Computed properties of Cd4Ge4As3P5 (Cm)

This crystal was modelled from CdGeP2 (I-42d) by rearranging the Ge and Cd atoms into a pattern of space group Pc, then replacing 37.5% of the P by As in an ordered pattern.

We optimised the atoms and lattice with plane-wave PBEsol in GPAW, keeping the symmetry. We then ran r2SCAN (VASP) on the result. For comparison we relaxed it with the machine-learned potential PET-OMAD-S.

Computing times, on virtual CPUs of a shared Intel Xeon server
Method | k-points | One run
PBEsol (GPAW) | 6×6×5 | 7.2 min on 8 CPUs
r2SCAN (VASP) | 6×6×5 | not given
PET-OMAD-S | n/a | under 1 s on 1 CPU
One run is the wall time to compute the 16-atom cell from scratch, at fixed geometry with those k-points, plus any analysis of its bands, orbitals and charges, which differs between methods.

The formation energy's elemental references include orthorhombic P. The density of states is a broadened average over interpolated bands, and can be 20% or more from the value at the Fermi level itself.

Monoclinic, Cm (No. 8), with a = 14.042 Å, b = 8.160 Å, c = 8.108 Å, β = 125.0°
P 4b (0.3791, 0.252, 0.871), 4b (0.3697, 0.248, 0.377), 2a (0.6214, 0, 0.880)
As 2a (0.1237, 0, 0.376), 2a (0.6246, 0, 0.378), 2a (0.1289, 0, 0.876)
Ge 2a (0.0057, 0, 0.987), 4b (0.2586, 0.250, 0.498), 2a (0.5042, 0, 0.990)
Cd 4b (0.2510, 0.260, 0.005), 2a (0.9844, 0, 0.498), 2a (0.4904, 0, 0.512)

Formation energy (eV/atom): PBEsol gives 0.035, PET-OMAD-S gives 0.036
Volume per atom (Å³): PBEsol gives 23.77, PET-OMAD-S gives 23.80
Bulk modulus (GPa): PET-OMAD-S gives 60
Density of states within 0.4 eV of E_F (states/eV per atom): PBEsol gives 0.26, r2SCAN gives 0.22

It has no band gap in PBEsol.

At 0 K, PET-OMAD-S finds no imaginary vibration at the zone centre. In PBEsol it is unstable against its elements.